Relaxed structures: In3GaAs4

In In3GaAs4, one Ga atom in 4 was replaced by Sn or Pb. All runs used one cell of 32 atoms, in which the atoms and the lattice relaxed.

Sn substituting for Ga in In3GaAs4 (P-43m), 1 in 4, relaxed in PBE (VASP):
{"group": "I-43m", "cell": {"a": 12.249}, "sites": [["As", "8c", 0.1279, 0.1279, 0.1279], ["As", "24g", 0.1191, 0.1191, 0.6202], ["Ga", "6b", 0, 0, 0.5], ["In", "24g", 0.0015, 0.2529, 0.7471], ["Sn", "2a", 0, 0, 0]]}

Pb substituting for Ga in In3GaAs4 (P-43m), 1 in 4, relaxed in PBE (VASP):
{"group": "I-43m", "cell": {"a": 12.27}, "sites": [["As", "8c", 0.1327, 0.1327, 0.1327], ["As", "24g", 0.1182, 0.1182, 0.6207], ["Ga", "6b", 0, 0, 0.5], ["In", "24g", 0.0005, 0.2541, 0.7459], ["Pb", "2a", 0, 0, 0]]}
